Crystal record: Y4Ni3PdAs4 (Pmm2)

Y4Ni3PdAs4 was derived from YPdAs (Pnma) by replacing 75% of the Pd by Ni in an ordered pattern.

We optimised the atoms and lattice with plane-wave PBEsol in VASP, keeping the symmetry. For comparison we relaxed it with the machine-learned potential SevenNet-l3i5 and r2SCAN (VASP).

Computing times, on virtual CPUs of a shared Intel Xeon server
Method | k-points | One run
PBEsol (VASP) | 5×8×4 | not given
r2SCAN (VASP) | 5×8×4 | not given
HSE06 (VASP) | 3×4×2 | not given
SevenNet-l3i5 | n/a | under 1 s on 1 CPU
PBEsol+DMFT (w2dynamics) | 8×6×4 | 14 min on 16 CPUs
One run is the wall time to compute the 12-atom cell from scratch, at fixed geometry with those k-points, plus any analysis of its bands, orbitals and charges, which differs between methods. DMFT's k-points and times are for primitive cells, which can have fewer atoms, and one run covers its bands and all the iterations of its loop.

An atom moved by 0.8 Å as the cell relaxed, so its bonds may not be those that it was built with. The properties listed below are for a state with no moment on Ni. The density of states is a broadened average over interpolated bands, and can be 20% or more from the value at the Fermi level itself.

Method | Formation energy (eV/atom) | Volume per atom (Å³) | Bulk modulus (GPa) | Density of states within 0.4 eV of E_F (states/eV per atom)
PBEsol | −1.125 | 18.16 | n/a | 0.42
SevenNet-l3i5 | −1.096 | 19.07 | 109 | n/a
r2SCAN | −1.209 | 18.64 | n/a | 0.37

It has no band gap in PBEsol, and the states at the Fermi level are mainly Y d and Ni d. Dynamical mean-field theory (PBEsol+DMFT in w2dynamics; U = 8.5 eV and J = 0.93 eV on Ni d; a static U of 2 eV on As p) describes the paramagnet at 600 K. Such results depend on U and J, and some true Mott insulators stay metals. The paramagnet is a Fermi liquid. It has a mass enhancement of 1.1 and no large unscreened d moment.

At 0 K, SevenNet-l3i5 finds no imaginary vibration in a supercell of 24 atoms.

The crystal is orthorhombic (Pmm2). Its primitive cell in fractional coordinates:
a, b, c = 7.579, 4.063, 7.075 Å; α, β, γ = 90°, 90°, 90°
As 0.75 0.25 0.4306
As 0.25 0.75 0.5834
As 0.75 0.75 0.8997
As 0.25 0.25 0.0839
Y 0.4948 0.25 0.748
Y 0.4985 0.75 0.2538
Y 0.0015 0.75 0.2538
Y 0.0052 0.25 0.748
Pd 0.75 0.25 0.087
Ni 0.25 0.75 0.9172
Ni 0.75 0.75 0.579
Ni 0.25 0.25 0.4157